SrCaMg2Cu4 (P4/mmm)

This crystal was modelled from CaMgAu2 (P4/mmm) by replacing Au by Cu, then making a 1 + 1 superlattice of Ca and Sr (001) planes (on the ordered crystal's own axes).

Method
We optimised the atoms and lattice with plane-wave r2SCAN in VASP, keeping the symmetry. We then ran the hybrid HSE06 (VASP) on the result. For comparison we relaxed it with PBEsol (Quantum ESPRESSO) and the machine-learned potential PET-OMat-S.

Computing times, on virtual CPUs of a shared Intel Xeon server
Method | k-points | One run
r2SCAN (VASP) | 10×10×3 | not given
r2SCAN (GPAW) | 10×10×3 | 2.2 min on 6 CPUs
PBEsol (Quantum ESPRESSO) | 10×10×3 | not given
SCAN+rVV10 (VASP) | 10×10×3 | not given
revTPSS (VASP) | 10×10×3 | not given
HSE06 (VASP) | 10×10×4 | not given
PET-OMat-S | n/a | under 1 s on 1 CPU
One run is the wall time to compute the 8-atom cell from scratch, at fixed geometry with those k-points, plus any analysis of its bands, orbitals and charges, which differs between methods. HSE06 (VASP) takes its exact exchange from every second k-point along each axis.

A machine-learned potential finds that this structure, once disturbed, distorts and gains at least 81 meV per atom. HSE06 tends to make a metal's bands too wide and its moments too large, so a GGA is often nearer to measurement. The density of states is a broadened average over interpolated bands, and can be 20% or more from the value at the Fermi level itself. The k-mesh alone can make changes of about 3% in the density of states, so its trend here is hardly resolved.

Structure
The crystal is tetragonal (P4/mmm). Its primitive cell in POSCAR format:
SrCaMg2Cu4
1.0
3.4345 0 0
0 3.4345 0
0 0 13.3531
Mg Sr Ca Cu
2 1 1 4
Direct
0 0 0.2568
0 0 0.7432
0 0 0
0 0 0.5
0.5 0.5 0.1651
0.5 0.5 0.646
0.5 0.5 0.354
0.5 0.5 0.8349

Properties
Property | r2SCAN | HSE06 | PBEsol | PET-OMat-S
Formation energy (eV/atom) | 0.024 | n/a | 0.020 | −0.030
Volume per atom (Å³) | 19.69 | n/a | 19.07 | 19.91
Bulk modulus (GPa) | n/a | n/a | n/a | 46
Density of states within 0.4 eV of E_F (states/eV per atom) | 0.42 | 0.34 | 0.44 | n/a

It has no band gap in r2SCAN. It has none in HSE06 either.

Stability
At 0 K, PET-OMat-S finds it unstable, with imaginary vibration in a supercell of 32 atoms (down to 49i cm⁻¹). In r2SCAN it is unstable against its elements.